Relaxed structures: TaW2Mo

The Ta and W atoms of TaW2Mo were arranged in different patterns on the sites that they share. All patterns used one cell of 8 atoms with 6 of these sites, and the atoms and the lattice relaxed.

TaW2Mo (C2/m), C2/m order with 44% unlike pairs, relaxed in r2SCAN (VASP):
{"group": "C2/m", "cell": {"a": 5.509, "b": 9.054, "c": 2.778, "beta": 109.52}, "sites": [["Mo", "2b", 0, 0.5, 0], ["Ta", "2a", 0, 0, 0], ["W", "4f", 0.25, 0.25, 0.5]]}

TaW2Mo (C2/m), C2/m order with 44% unlike pairs, relaxed in PBEsol (VASP):
{"group": "C2/m", "cell": {"a": 5.476, "b": 8.991, "c": 2.761, "beta": 109.51}, "sites": [["Mo", "2b", 0, 0.5, 0], ["Ta", "2a", 0, 0, 0], ["W", "4f", 0.25, 0.25, 0.5]]}

TaW2Mo (C2/m), C2/m order with 67% unlike pairs, relaxed in r2SCAN (VASP):
{"group": "C2/m", "cell": {"a": 6.398, "b": 9.017, "c": 5.545, "beta": 125.23}, "sites": [["Mo", "2a", 0, 0, 0], ["Mo", "2c", 0, 0, 0.5], ["Ta", "4e", 0.25, 0.25, 0], ["W", "2b", 0, 0.5, 0], ["W", "2d", 0, 0.5, 0.5], ["W", "4f", 0.25, 0.25, 0.5]]}

TaW2Mo (C2/m), C2/m order with 67% unlike pairs, relaxed in PBEsol (VASP):
{"group": "C2/m", "cell": {"a": 6.356, "b": 8.962, "c": 5.508, "beta": 125.21}, "sites": [["Mo", "2a", 0, 0, 0], ["Mo", "2d", 0, 0.5, 0.5], ["Ta", "4e", 0.25, 0.25, 0], ["W", "2b", 0, 0.5, 0], ["W", "2c", 0, 0, 0.5], ["W", "4f", 0.25, 0.25, 0.5]]}
